Relaxed structures: Ga2AlN3

In Ga2AlN3, every N atom was replaced by P or As. Each began in the structure of Ga2AlN3, and the atoms and the lattice relaxed within its symmetry.

Ga2AlP3 (P3m1), relaxed in PBEsol (VASP):
{"group": "P3m1", "cell": {"a": 3.842, "c": 18.984}, "sites": [["Al", "1b", "1/3", "2/3", 0.3303], ["Al", "1b", "1/3", "2/3", 0.664], ["Ga", "1b", "1/3", "2/3", 0.9969], ["Ga", "1c", "2/3", "1/3", 0.163], ["Ga", "1c", "2/3", "1/3", 0.4967], ["Ga", "1c", "2/3", "1/3", 0.8306], ["P", "1b", "1/3", "2/3", 0.2051], ["P", "1b", "1/3", "2/3", 0.5389], ["P", "1b", "1/3", "2/3", 0.8724], ["P", "1c", "2/3", "1/3", 0.0386], ["P", "1c", "2/3", "1/3", 0.3722], ["P", "1c", "2/3", "1/3", 0.7061]]}

Ga2AlAs3 (P3m1), relaxed in PBEsol (VASP):
{"group": "P3m1", "cell": {"a": 3.998, "c": 19.753}, "sites": [["Al", "1b", "1/3", "2/3", 0.3305], ["Al", "1b", "1/3", "2/3", 0.664], ["As", "1b", "1/3", "2/3", 0.2054], ["As", "1b", "1/3", "2/3", 0.539], ["As", "1b", "1/3", "2/3", 0.8722], ["As", "1c", "2/3", "1/3", 0.0386], ["As", "1c", "2/3", "1/3", 0.3722], ["As", "1c", "2/3", "1/3", 0.7057], ["Ga", "1b", "1/3", "2/3", 0.9969], ["Ga", "1c", "2/3", "1/3", 0.1632], ["Ga", "1c", "2/3", "1/3", 0.4967], ["Ga", "1c", "2/3", "1/3", 0.8303]]}
